Crystal record: In6Al2N4As3P (Cm)

This crystal was modelled from Ga3AlN2As2 (Pm; itself made from GaN by substitution) by replacing Ga by In, then replacing 25% of the As by P in an ordered pattern.

Method
We optimised the atoms and lattice with plane-wave r2SCAN in VASP, keeping the symmetry. For comparison we relaxed it with PBEsol (VASP) and the machine-learned potential PET-OMat-S.

Computing times, on virtual CPUs of a shared Intel Xeon server
Method | k-points | One run
r2SCAN (VASP) | 6×6×6 | 6.5 min on 16 CPUs
PBEsol (VASP) | 6×6×6 | 3.6 min on 12 CPUs
PET-OMat-S | n/a | under 1 s on 1 CPU
One run is the wall time to compute the 16-atom cell from scratch, at fixed geometry with those k-points, plus any analysis of its bands, orbitals and charges, which differs between methods.

The formation energy's elemental references include orthorhombic P. The density of states is a broadened average over interpolated bands, and can be 20% or more from the value at the Fermi level itself.

Properties
Method | Formation energy (eV/atom) | Volume per atom (Å³) | Density of states within 0.4 eV of E_F (states/eV per atom)
r2SCAN | −0.206 | 21.85 | 0.05
PBEsol | −0.083 | 21.73 | 0.09
PET-OMat-S | −0.074 | 22.58 | n/a

It has no band gap in r2SCAN.

Stability
At 0 K, PET-OMat-S finds a vibration that is very soft or unstable.

Structure
The crystal is monoclinic (Cm). Its primitive cell in POSCAR format:
In6Al2N4As3P
1.0
-6.2394 3.7735 0.5015
6.2394 3.7735 -0.5015
0.5213 -3.7735 -7.4652
N Al In P As
4 2 6 1 3
Direct
0.9253 0.2706 0.6952
0.4246 0.7699 0.6952
0.4966 0.8932 0.3899
0 0.3888 0.3887
0.6125 0.032 0.6445
0.1156 0.5272 0.6429
0.6395 0.6446 0.7914
0.1469 0.1519 0.7914
0.6405 0.1816 0.3193
0.1378 0.6788 0.3193
0.1507 0.2017 0.3524
0.6448 0.7049 0.3496
0.424 0.2342 0.6582
0.9268 0.7331 0.6599
0.3581 0.2946 0.151
0.8564 0.7929 0.151